Relaxed structures: Ag

The outermost plane of Ag on both faces of a (0001) film of Ag was replaced by Ti, Cu or In. The film has 6 atoms in its cell. They relaxed, at the in-plane lattice that an earlier step gave it.

A (0001) film of Ag, about 14 Å thick, with Ti for the outermost Ag, spin-polarized, relaxed in PBE (GPAW):
6
Lattice="2.9391 0 0 -1.4695 2.5453 0 0 0 24.9051" pbc="T T F"
Ti 1.47 0.848 6.476
Ag 0 1.697 8.82
Ag 1.47 0.848 11.25
Ag 0 1.697 13.655
Ag 1.47 0.848 16.085
Ti 0 1.697 18.429

A (0001) film of Ag, about 14 Å thick, with Cu for the outermost Ag, relaxed in PBE (GPAW):
6
Lattice="2.9391 0 0 -1.4695 2.5453 0 0 0 24.9051" pbc="T T F"
Cu 1.47 0.848 6.798
Ag 0 1.697 8.873
Ag 1.47 0.848 11.257
Ag 0 1.697 13.648
Ag 1.47 0.848 16.032
Cu 0 1.697 18.107

A (0001) film of Ag, about 14 Å thick, with In for the outermost Ag, relaxed in PBE (GPAW):
6
Lattice="2.9391 0 0 -1.4695 2.5453 0 0 0 24.9051" pbc="T T F"
In 1.47 0.848 6.245
Ag 0 1.697 8.854
Ag 1.47 0.848 11.261
Ag 0 1.697 13.645
Ag 1.47 0.848 16.051
In 0 1.697 18.661
